Relaxed structures: ZrTaPt8

In ZrTaPt8, every Zr atom was replaced by V, Nb or Mo. Each began in the structure of ZrTaPt8, and the atoms and the lattice relaxed within its symmetry.

TaVPt8 (Cmmm), relaxed in PBEsol:
{"group": "Cmmm", "cell": {"a": 3.88, "b": 19.896, "c": 3.88}, "sites": [["Pt", "4i", 0, 0.199, 0], ["Pt", "4i", 0, 0.4052, 0], ["Pt", "4j", 0, 0.095, 0.5], ["Pt", "4j", 0, 0.2994, 0.5], ["Ta", "2c", 0, 0.5, 0.5], ["V", "2a", 0, 0, 0]]}

TaVPt8 (Cmmm), relaxed in HSE06:
{"group": "Cmmm", "cell": {"a": 3.877, "b": 20.107, "c": 3.877}, "sites": [["Pt", "4i", 0, 0.1989, 0], ["Pt", "4i", 0, 0.4059, 0], ["Pt", "4j", 0, 0.0943, 0.5], ["Pt", "4j", 0, 0.2998, 0.5], ["Ta", "2c", 0, 0.5, 0.5], ["V", "2a", 0, 0, 0]]}

TaNbPt8 (Cmmm), relaxed in PBEsol:
{"group": "Cmmm", "cell": {"a": 3.926, "b": 19.98, "c": 3.925}, "sites": [["Nb", "2a", 0, 0, 0], ["Pt", "4i", 0, 0.2007, 0], ["Pt", "4i", 0, 0.4025, 0], ["Pt", "4j", 0, 0.0976, 0.5], ["Pt", "4j", 0, 0.2991, 0.5], ["Ta", "2c", 0, 0.5, 0.5]]}

TaNbPt8 (Cmmm), relaxed in HSE06:
{"group": "Cmmm", "cell": {"a": 3.927, "b": 20.144, "c": 3.928}, "sites": [["Nb", "2a", 0, 0, 0], ["Pt", "4i", 0, 0.2004, 0], ["Pt", "4i", 0, 0.4034, 0], ["Pt", "4j", 0, 0.0966, 0.5], ["Pt", "4j", 0, 0.2994, 0.5], ["Ta", "2c", 0, 0.5, 0.5]]}

TaMoPt8 (Cmmm), relaxed in PBEsol:
{"group": "Cmmm", "cell": {"a": 3.896, "b": 20.003, "c": 3.896}, "sites": [["Mo", "2a", 0, 0, 0], ["Pt", "4i", 0, 0.1996, 0], ["Pt", "4i", 0, 0.4033, 0], ["Pt", "4j", 0, 0.097, 0.5], ["Pt", "4j", 0, 0.299, 0.5], ["Ta", "2c", 0, 0.5, 0.5]]}

TaMoPt8 (Cmmm), relaxed in HSE06:
{"group": "Cmmm", "cell": {"a": 3.896, "b": 20.158, "c": 3.897}, "sites": [["Mo", "2a", 0, 0, 0], ["Pt", "4i", 0, 0.1994, 0], ["Pt", "4i", 0, 0.4043, 0], ["Pt", "4j", 0, 0.096, 0.5], ["Pt", "4j", 0, 0.2992, 0.5], ["Ta", "2c", 0, 0.5, 0.5]]}

TaVPt8 (Cmmm), held on the lattice of ZrTaPt8, relaxed in r2SCAN:
{"group": "Cmmm", "cell": {"a": 3.981, "b": 20.117, "c": 3.987}, "sites": [["Pt", "4i", 0, 0.1989, 0], ["Pt", "4i", 0, 0.4063, 0], ["Pt", "4j", 0, 0.094, 0.5], ["Pt", "4j", 0, 0.299, 0.5], ["Ta", "2c", 0, 0.5, 0.5], ["V", "2a", 0, 0, 0]]}

TaVPt8 (Cmmm), held on the lattice of ZrTaPt8, relaxed in PBEsol:
{"group": "Cmmm", "cell": {"a": 3.957, "b": 20.002, "c": 3.957}, "sites": [["Pt", "4i", 0, 0.1991, 0], ["Pt", "4i", 0, 0.4057, 0], ["Pt", "4j", 0, 0.0946, 0.5], ["Pt", "4j", 0, 0.2991, 0.5], ["Ta", "2c", 0, 0.5, 0.5], ["V", "2a", 0, 0, 0]]}

TaVPt8 (Cmmm), held on the lattice of ZrTaPt8, relaxed in HSE06:
{"group": "Cmmm", "cell": {"a": 3.964, "b": 20.125, "c": 3.969}, "sites": [["Pt", "4i", 0, 0.199, 0], ["Pt", "4i", 0, 0.4064, 0], ["Pt", "4j", 0, 0.0938, 0.5], ["Pt", "4j", 0, 0.2997, 0.5], ["Ta", "2c", 0, 0.5, 0.5], ["V", "2a", 0, 0, 0]]}
